Crystal record: KCdGeO3F (P-6m2)

KCdGeO3F was built from KSrCO3F (P-6m2) by replacing C by Ge, then replacing Sr by Cd.

How was it computed?
VASP relaxed the cell in r2SCAN, with PBE PAW potentials (O, F, K_sv, Ge_d, Cd), a 520 eV cutoff, Gaussian smearing of 0.02 eV. That geometry also served for the hybrid HSE06@PBE (GPAW). A copy was also relaxed with PBEsol (Quantum ESPRESSO) and the machine-learned potential SevenNet-0.

Computing times, on virtual CPUs of a shared Intel Xeon server
Method | k-points | One run
r2SCAN (VASP) | 5×5×5 | not given
r2SCAN (GPAW) | 5×5×5 | 2.9 min on 2 CPUs
PBEsol (Quantum ESPRESSO) | 5×5×5 | not given
LAK (VASP) | 5×5×5 | not given
HSE06@PBE (GPAW) | 3×3×3 | 80 s on 2 CPUs
SevenNet-0 | n/a | under 1 s on 1 CPU
One run is the wall time to compute the 7-atom cell from scratch, at fixed geometry with those k-points, plus any analysis of its bands, orbitals and charges, which differs between methods.

A machine-learned potential finds that this structure, once disturbed, distorts and gains at least 168 meV per atom.

Where are the atoms?
The crystal is hexagonal, P-6m2 (No. 187), with a = 5.701 Å, c = 4.275 Å. Its sites are Ge 1b (0, 0, 1/2); O 3k (0.3413, 0.1706, 1/2); F 1c (1/3, 2/3, 0); K 1e (2/3, 1/3, 0); Cd 1d (1/3, 2/3, 1/2). K has 6 O at 2.67 Å; Ge has 3 O at 1.69 Å.

What does the calculation predict?
Method | Band gap (eV) | Formation energy (eV/atom) | Volume per atom (Å³) | Harmonic-mean electron mass (m_e)
r2SCAN | 1.51 | −1.614 | 17.19 | 0.333
HSE06@PBE | 2.53 | n/a | n/a | n/a
PBEsol | 0.92 | −1.458 | 17.01 | 0.289
SevenNet-0 | n/a | −1.495 | 17.81 | n/a

In r2SCAN the gap is nearly direct; the valence edge is mainly O p; the conduction edge is mainly Cd s.

What is known of its stability?
At 0 K, SevenNet-0 finds it unstable, with imaginary vibration at the zone centre (down to 275i cm⁻¹).